Ni3Au2AgBi2 (Amm2)

Ni3Au2AgBi2 was derived from Ni3Au2AgSn2 (Amm2; itself made from Ni3Sn by substitution) by replacing Sn by Bi.

We optimised the atoms and lattice with plane-wave r2SCAN in VASP, keeping the symmetry. We then ran the hybrid HSE06 (VASP) on the result. For comparison we relaxed it with PBEsol (VASP) and the machine-learned potential PET-OMat-S.

Computing times, on virtual CPUs of a shared Intel Xeon server
Method | k-points | One run
r2SCAN (VASP) | 8×7×7 | not given
r2SCAN (GPAW) | 8×7×7 | 6.5 min on 8 CPUs
PBEsol (VASP) | 8×7×7 | not given
OFR2 (VASP) | 8×7×7 | not given
HSE06 (VASP) | 8×6×6 | not given
PET-OMat-S | n/a | under 1 s on 1 CPU
One run is the wall time to compute the 8-atom cell from scratch, at fixed geometry with those k-points, plus any analysis of its bands, orbitals and charges, which differs between methods. HSE06 (VASP) takes its exact exchange from every second k-point along each axis.

A machine-learned potential finds that this structure, once disturbed, distorts and gains at least 70 meV per atom. The properties listed below are for a state with no moment on Ni. HSE06 tends to make a metal's bands too wide and its moments too large, so a GGA is often nearer to measurement. The density of states is a broadened average over interpolated bands, and can be 20% or more from the value at the Fermi level itself.

data_Ni3Au2AgBi2
_symmetry_space_group_name_H-M 'Amm2'
_symmetry_Int_Tables_number 38
_cell_length_a 4.113
_cell_length_b 6.626
_cell_length_c 10.558
_cell_angle_alpha 90
_cell_angle_beta 90
_cell_angle_gamma 90
loop_
_atom_site_label
_atom_site_fract_x
_atom_site_fract_y
_atom_site_fract_z
Ni1 0.5 0 0.1731
Ni2 0.5 0.2064 0.4223
Ag1 0 0 0.848
Bi1 0.5 0 0.6533
Bi2 0 0 0.3339
Au1 0 0.2095 0.0736

Property | Method and value
Formation energy (eV/atom) | r2SCAN gives 0.258, PBEsol gives 0.195, PET-OMat-S gives 0.210
Volume per atom (Å³) | r2SCAN gives 17.98, PBEsol gives 17.12, PET-OMat-S gives 18.39
Density of states at E_F (states/eV per atom) | r2SCAN gives 0.54, HSE06 gives 0.35, PBEsol gives 0.54

It has no band gap in r2SCAN, and the states at the Fermi level are mainly Ni d. It has none in HSE06 either.

At 0 K, PET-OMat-S finds it unstable against strain. In r2SCAN it is unstable against its elements.